Crystal record: BaNaZn2Ge2 (P-6m2)

This crystal was derived from BaSrZn2Ge2 (P-6m2; itself made from SrTl2 by substitution) by replacing Sr by Na.

PBE: plane-wave DFT (VASP), gave the structure
MACE-MPA-0: machine-learned potential, relaxed for itself

Computing times, on virtual CPUs of a shared server
Method | k-points | One run
PBE (VASP) | 9×9×4 | 2.3 min on 1 CPU
MACE-MPA-0 | n/a | under 1 s on 1 CPU
One run is the wall time to compute the 6-atom cell from scratch, at fixed geometry with those k-points, plus any analysis of its bands, orbitals and charges, which differs between methods.

The density of states is a broadened average over interpolated bands, and can be 20% or more from the value at the Fermi level itself.

Property | PBE | MACE-MPA-0
Formation energy (eV/atom) | −0.254 | −0.271
Volume per atom (Å³) | 24.19 | 23.25
Bulk modulus (GPa) | n/a | 36
Density of states at E_F (states/eV per atom) | 0.46 | n/a

It has no band gap in PBE.

At 0 K, MACE-MPA-0 finds no imaginary vibration in a supercell of 48 atoms.

The crystal is hexagonal (P-6m2). Its primitive cell in extended XYZ format, in Å:
6
Lattice="4.4531 0 0 -2.2265 3.8565 0 0 0 8.4523" pbc="T T T"
Zn 2.227 1.285 6.003
Zn 2.227 1.285 2.449
Ge 0 2.571 2.353
Ge 0 2.571 6.099
Na 0 0 4.226
Ba 0 0 0